Relaxed structures: Ge3Si11

A uniaxial stress strained Ge3Si11 along [100]. Positive strain is tensile. Indices refer to the conventional cell of the ordered crystal (Imm2). On the cubic axes of the simpler crystal in which Si and Ge aren't told apart, [100] is of the type <110>. The atoms and the rest of the lattice relaxed, so that the only stress is the imposed one.

Ge3Si11 (Imm2), relaxed in r2SCAN (VASP):
{"group": "Imm2", "cell": {"a": 3.881, "b": 3.881, "c": 38.384}, "sites": [["Ge", "2a", 0, 0, 0.4646], ["Ge", "2a", 0, 0, 0.6079], ["Ge", "2a", 0, 0, 0.8918], ["Si", "2a", 0, 0, 0.0363], ["Si", "2a", 0, 0, 0.1794], ["Si", "2a", 0, 0, 0.3202], ["Si", "2a", 0, 0, 0.7498], ["Si", "2b", 0, 0.5, 0.0713], ["Si", "2b", 0, 0.5, 0.2146], ["Si", "2b", 0, 0.5, 0.3552], ["Si", "2b", 0, 0.5, 0.5012], ["Si", "2b", 0, 0.5, 0.6444], ["Si", "2b", 0, 0.5, 0.785], ["Si", "2b", 0, 0.5, 0.9282]]}

Ge3Si11 (Imm2), -1.5% uniaxial strain along [100], relaxed in PBEsol (VASP):
{"group": "Imm2", "cell": {"a": 3.818, "b": 3.879, "c": 38.522}, "sites": [["Ge", "2a", 0, 0, 0.4648], ["Ge", "2a", 0, 0, 0.608], ["Ge", "2a", 0, 0, 0.892], ["Si", "2a", 0, 0, 0.0364], ["Si", "2a", 0, 0, 0.1795], ["Si", "2a", 0, 0, 0.3204], ["Si", "2a", 0, 0, 0.75], ["Si", "2b", 0, 0.5, 0.0712], ["Si", "2b", 0, 0.5, 0.2145], ["Si", "2b", 0, 0.5, 0.3552], ["Si", "2b", 0, 0.5, 0.501], ["Si", "2b", 0, 0.5, 0.6442], ["Si", "2b", 0, 0.5, 0.7849], ["Si", "2b", 0, 0.5, 0.9281]]}

Ge3Si11 (Imm2), -1.5% uniaxial strain along [100], relaxed in r2SCAN (VASP):
{"group": "Imm2", "cell": {"a": 3.823, "b": 3.884, "c": 38.582}, "sites": [["Ge", "2a", 0, 0, 0.4648], ["Ge", "2a", 0, 0, 0.608], ["Ge", "2a", 0, 0, 0.892], ["Si", "2a", 0, 0, 0.0364], ["Si", "2a", 0, 0, 0.1796], ["Si", "2a", 0, 0, 0.3203], ["Si", "2a", 0, 0, 0.7499], ["Si", "2b", 0, 0.5, 0.0711], ["Si", "2b", 0, 0.5, 0.2145], ["Si", "2b", 0, 0.5, 0.3551], ["Si", "2b", 0, 0.5, 0.5011], ["Si", "2b", 0, 0.5, 0.6443], ["Si", "2b", 0, 0.5, 0.7848], ["Si", "2b", 0, 0.5, 0.9281]]}

Ge3Si11 (Imm2), +1.5% uniaxial strain along [100], relaxed in PBEsol (VASP):
{"group": "Imm2", "cell": {"a": 3.873, "b": 3.934, "c": 38.092}, "sites": [["Ge", "2b", 0, 0.5, 0.0355], ["Ge", "2b", 0, 0.5, 0.6083], ["Ge", "2b", 0, 0.5, 0.8923], ["Si", "2a", 0, 0, 0.0716], ["Si", "2a", 0, 0, 0.2148], ["Si", "2a", 0, 0, 0.3555], ["Si", "2a", 0, 0, 0.4987], ["Si", "2a", 0, 0, 0.6446], ["Si", "2a", 0, 0, 0.7852], ["Si", "2a", 0, 0, 0.9285], ["Si", "2b", 0, 0.5, 0.1799], ["Si", "2b", 0, 0.5, 0.3207], ["Si", "2b", 0, 0.5, 0.4639], ["Si", "2b", 0, 0.5, 0.7503]]}

Ge3Si11 (Imm2), +1.5% uniaxial strain along [100], relaxed in r2SCAN (VASP):
{"group": "Imm2", "cell": {"a": 3.879, "b": 3.94, "c": 38.181}, "sites": [["Ge", "2b", 0, 0.5, 0.0355], ["Ge", "2b", 0, 0.5, 0.6084], ["Ge", "2b", 0, 0.5, 0.8923], ["Si", "2a", 0, 0, 0.0717], ["Si", "2a", 0, 0, 0.2149], ["Si", "2a", 0, 0, 0.3554], ["Si", "2a", 0, 0, 0.4986], ["Si", "2a", 0, 0, 0.6447], ["Si", "2a", 0, 0, 0.7852], ["Si", "2a", 0, 0, 0.9286], ["Si", "2b", 0, 0.5, 0.18], ["Si", "2b", 0, 0.5, 0.3207], ["Si", "2b", 0, 0.5, 0.4639], ["Si", "2b", 0, 0.5, 0.7503]]}

Ge3Si11 (Imm2), +3% uniaxial strain along [100], relaxed in PBEsol (VASP):
{"group": "Imm2", "cell": {"a": 3.871, "b": 3.992, "c": 37.866}, "sites": [["Ge", "2a", 0, 0, 0.0357], ["Ge", "2a", 0, 0, 0.6085], ["Ge", "2a", 0, 0, 0.8925], ["Si", "2a", 0, 0, 0.1801], ["Si", "2a", 0, 0, 0.3209], ["Si", "2a", 0, 0, 0.464], ["Si", "2a", 0, 0, 0.7505], ["Si", "2b", 0, 0.5, 0.0715], ["Si", "2b", 0, 0.5, 0.2147], ["Si", "2b", 0, 0.5, 0.3553], ["Si", "2b", 0, 0.5, 0.4985], ["Si", "2b", 0, 0.5, 0.6445], ["Si", "2b", 0, 0.5, 0.7851], ["Si", "2b", 0, 0.5, 0.9284]]}

Ge3Si11 (Imm2), +3% uniaxial strain along [100], relaxed in r2SCAN (VASP):
{"group": "Imm2", "cell": {"a": 3.876, "b": 3.998, "c": 37.976}, "sites": [["Ge", "2a", 0, 0, 0.0357], ["Ge", "2a", 0, 0, 0.6085], ["Ge", "2a", 0, 0, 0.8924], ["Si", "2a", 0, 0, 0.1801], ["Si", "2a", 0, 0, 0.3208], ["Si", "2a", 0, 0, 0.464], ["Si", "2a", 0, 0, 0.7504], ["Si", "2b", 0, 0.5, 0.0715], ["Si", "2b", 0, 0.5, 0.2147], ["Si", "2b", 0, 0.5, 0.3553], ["Si", "2b", 0, 0.5, 0.4985], ["Si", "2b", 0, 0.5, 0.6446], ["Si", "2b", 0, 0.5, 0.7851], ["Si", "2b", 0, 0.5, 0.9284]]}

Ge3Si11 (Imm2), +3% uniaxial strain along [100], other dimensions held, relaxed in PBEsol (VASP):
{"group": "Imm2", "cell": {"a": 3.876, "b": 3.992, "c": 38.31}, "sites": [["Ge", "2b", 0, 0.5, 0.0357], ["Ge", "2b", 0, 0.5, 0.6085], ["Ge", "2b", 0, 0.5, 0.8924], ["Si", "2a", 0, 0, 0.0715], ["Si", "2a", 0, 0, 0.2147], ["Si", "2a", 0, 0, 0.3553], ["Si", "2a", 0, 0, 0.4985], ["Si", "2a", 0, 0, 0.6445], ["Si", "2a", 0, 0, 0.7851], ["Si", "2a", 0, 0, 0.9284], ["Si", "2b", 0, 0.5, 0.18], ["Si", "2b", 0, 0.5, 0.3208], ["Si", "2b", 0, 0.5, 0.464], ["Si", "2b", 0, 0.5, 0.7504]]}

Ge3Si11 (Imm2), +3% uniaxial strain along [100], other dimensions held, relaxed in r2SCAN (VASP):
{"group": "Imm2", "cell": {"a": 3.881, "b": 3.998, "c": 38.383}, "sites": [["Ge", "2a", 0, 0, 0.0356], ["Ge", "2a", 0, 0, 0.6085], ["Ge", "2a", 0, 0, 0.8924], ["Si", "2a", 0, 0, 0.1801], ["Si", "2a", 0, 0, 0.3208], ["Si", "2a", 0, 0, 0.464], ["Si", "2a", 0, 0, 0.7504], ["Si", "2b", 0, 0.5, 0.0716], ["Si", "2b", 0, 0.5, 0.2148], ["Si", "2b", 0, 0.5, 0.3553], ["Si", "2b", 0, 0.5, 0.4985], ["Si", "2b", 0, 0.5, 0.6446], ["Si", "2b", 0, 0.5, 0.7851], ["Si", "2b", 0, 0.5, 0.9285]]}
